Ca3Au2Hg2Sb4 (P-3m1)

Ca3Au2Hg2Sb4 was modelled from Ca3Au2Zn2Sb4 (P-3m1) by replacing Zn by Hg.

Method
VASP relaxed the cell in r2SCAN, with PBE PAW potentials (Ca_sv, Sb, Au, Hg), a 450 eV cutoff, Gaussian smearing of 0.1 eV. A copy was also relaxed with PBEsol (VASP), the machine-learned potential MACE-MPA-0 and SG4 (VASP).

Computing times, on virtual CPUs of a shared AMD EPYC server
Method | k-points | One run
r2SCAN (VASP) | 8×8×2 | not given
r2SCAN (GPAW) | 8×8×2 | 22 min on 8 CPUs
PBEsol (VASP) | 8×8×2 | not given
SG4 (VASP) | 8×8×2 | not given
HSE06 (VASP) | 8×8×2 | not given
MACE-MPA-0 | n/a | under 1 s on 1 CPU
One run is the wall time to compute the 11-atom cell from scratch, at fixed geometry with those k-points, plus any analysis of its bands, orbitals and charges, which differs between methods. HSE06 (VASP) takes its exact exchange from every second k-point along each axis.

SG4 is a GGA for solids, built on the semiclassical atom's expansion to fourth order.

Structure
Trigonal, P-3m1 (No. 164), with a = 4.678 Å, c = 15.812 Å
Ca 1a (0, 0, 0), 2c (0, 0, 0.2577)
Hg 2d (2/3, 1/3, 0.4281)
Sb 2d (1/3, 2/3, 0.3748), 2d (2/3, 1/3, 0.1252)
Au 2d (1/3, 2/3, 0.1417)

Hg has 4 Sb at 2.83 to 3.12 Å.

Properties
Property | r2SCAN | PBEsol | MACE-MPA-0 | SG4
Formation energy (eV/atom) | −0.671 | −0.599 | −0.576 | −0.572
Volume per atom (Å³) | 27.25 | 26.14 | 27.61 | 25.99
Bulk modulus (GPa) | n/a | n/a | 42 | n/a

It has no band gap in r2SCAN. It has none in HSE06 either.

Stability
At 0 K, MACE-MPA-0 finds a vibration that is very soft or unstable.